Relaxed structures: PtPdSi2

Films of PtPdSi2 with (010) faces were cut to different thicknesses. Each has the bulk's composition, and bare surfaces. Indices refer to the conventional cell of the ordered crystal (P21/m). The in-plane lattice was held at the bulk's, and all atoms relaxed.

The (010) surface of PtPdSi2 (P21/m), 3.6 Å film, relaxed in PBE (VASP):
8
Lattice="6.0457 0.0002 0 -0.0148 5.6169 0 0 0 14.7933" pbc="T T F"
Si 3.021 1.365 6.087
Si 6.032 4.252 6.087
Pt 1.511 0 7.397
Pt 4.534 0 7.397
Pd 1.504 2.809 7.391
Pd 4.527 2.809 7.402
Si -0.001 1.365 8.706
Si 3.01 4.252 8.706

The (010) surface of PtPdSi2 (P21/m), 5.4 Å film, relaxed in PBE (VASP):
12
Lattice="6.0457 0.0002 0 -0.0148 5.6169 0 0 0 16.5866" pbc="T T F"
Si 2.663 0.981 6.583
Si 0.34 3.823 6.63
Pt 4.851 0.049 6.687
Pd 4.175 2.852 6.663
Si 5.574 1.746 8.293
Pd 1.829 2.783 8.293
Si 3.479 4.559 8.293
Pt 1.217 5.602 8.293
Pt 4.851 0.049 9.899
Pd 4.175 2.852 9.923
Si 2.663 0.981 10.003
Si 0.34 3.823 9.956

The (010) surface of PtPdSi2 (P21/m), 7.2 Å film, relaxed in PBE (VASP):
16
Lattice="6.0457 0.0002 0 -0.0148 5.6169 0 0 0 18.3799" pbc="T T F"
Si 2.63 0.967 6.527
Si 0.338 3.78 6.601
Pt 4.824 0.028 6.677
Pd 4.129 2.845 6.705
Si 5.573 1.726 8.232
Pt 1.2 5.596 8.228
Si 3.482 4.604 8.321
Pd 1.81 2.8 8.379
Pd 4.221 2.817 10.001
Si 2.549 1.013 10.059
Si 0.458 3.891 10.148
Pt 4.831 0.021 10.151
Pd 1.901 2.772 11.675
Pt 1.207 5.589 11.703
Si 5.693 1.837 11.779
Si 3.401 4.65 11.853
